RhGa3 (Pm-3m)

RhGa3 was modelled from RhAl3 (Pm-3m; itself made from CuAl3 by substitution) by replacing Al by Ga.

We optimised the atoms and lattice with plane-wave r2SCAN in our DFT code, keeping the symmetry. For comparison we relaxed it with PBEsol (our DFT code), the machine-learned potential PET-OMAD-S and optB88-vdW (VASP).

Computing times, on virtual CPUs of a shared Intel Xeon (Granite Rapids) server
Method | k-points | One run
r2SCAN (our DFT code) | 10×10×10 | 32 s on 1 CPU
r2SCAN (GPAW) | 10×10×10 | not given
PBEsol (our DFT code) | 10×10×10 | 15 s on 1 CPU
optB88-vdW (VASP) | 10×10×10 | not given
r2SCAN (GPAW, second run) | 10×10×10 | not given
PET-OMAD-S | n/a | under 1 s on 1 CPU
One run is the wall time to compute the 4-atom cell from scratch, at fixed geometry with those k-points, plus any analysis of its bands, orbitals and charges, which differs between methods.

A machine-learned potential finds that this structure, once disturbed, distorts and gains at least 134 meV per atom. The density of states is a broadened average over interpolated bands, and can be 20% or more from the value at the Fermi level itself. The Fermi velocity is from interpolated bands, which at times puts it 10 to 20% too low.

Formation energy (eV/atom): r2SCAN gives −0.136, PBEsol gives −0.173, PET-OMAD-S gives −0.218, optB88-vdW gives −0.090
Volume per atom (Å³): r2SCAN gives 14.69, PBEsol gives 14.62, PET-OMAD-S gives 14.59, optB88-vdW gives 15.49
Density of states at E_F (states/eV per atom): r2SCAN gives 0.52, PBEsol gives 0.55, optB88-vdW gives 0.59
Highest phonon at Γ (cm⁻¹): PBEsol gives 193, PET-OMAD-S gives 196
Mean Fermi velocity (10⁵ m/s): r2SCAN gives 4.7, PBEsol gives 4.6, optB88-vdW gives 4.5

It has no band gap in r2SCAN, and the states at the Fermi level are mainly Rh d and Ga s.

A sample of this composition has been made, with a cell that fits P42/mnm (Cardoso-Gil et al., 2024).

At 0 K, PBEsol finds it unstable against strain.

The crystal is cubic (Pm-3m). Its primitive cell in fractional coordinates:
a, b, c = 3.888, 3.888, 3.888 Å; α, β, γ = 90°, 90°, 90°
Ga 0 0.5 0.5
Ga 0.5 0 0.5
Ga 0.5 0.5 0
Rh 0 0 0